NbW2ReTe8 (Pmm2)

NbW2ReTe8 was built from NbW2ReS8 (Pmm2; itself made from WS2 by substitution) by replacing S by Te.

Method
We optimised the atoms and lattice with plane-wave rev-vdW-DF2 in Quantum ESPRESSO, keeping the symmetry. We then ran the hybrid HSEsol (VASP) and LAK (VASP) on the result.

Computing times, on virtual CPUs of a shared server
Method | k-points | One run
rev-vdW-DF2 (Quantum ESPRESSO) | 7×2×4 | 7.9 min on 8 CPUs
LAK (VASP) | 7×2×4 | not given
HSEsol (VASP) | 4×1×2 | not given
One run is the wall time to compute the 12-atom cell from scratch, at fixed geometry with those k-points, plus any analysis of its bands, orbitals and charges, which differs between methods.

The HSEsol k-mesh misses a band edge, which was reached by a step of 0.26 eV along the rev-vdW-DF2 bands. Spin-orbit coupling is left out of the properties listed below, though the crystal holds Re, Te and W.

Structure
The crystal is orthorhombic (Pmm2). Its primitive cell in fractional coordinates:
a, b, c = 3.565, 14.133, 6.158 Å; α, β, γ = 90°, 90°, 90°
Te 0 0.367 0.338
Te 0.5 0.8714 0.1682
Te 0 0.633 0.338
Te 0.5 0.1286 0.1682
Te 0.5 0.3736 0.8259
Te 0 0.8711 0.6688
Te 0.5 0.6264 0.8259
Te 0 0.1289 0.6688
Nb 0.5 0.5 0.1712
W 0 0 0.3356
W 0.5 0 0.8344
Re 0 0.5 0.6572

Nb has 6 Te at 2.78 to 2.79 Å; Re has 6 Te at 2.72 to 2.73 Å.

Properties
Property | Method and value
Band gap (eV) | rev-vdW-DF2 gives 0.55, HSEsol gives 0.96, LAK gives 0.70
Formation energy (eV/atom) | rev-vdW-DF2 gives −0.116
Volume per atom (Å³) | rev-vdW-DF2 gives 25.86

In rev-vdW-DF2 the gap is indirect; the conduction edge is mainly Re d.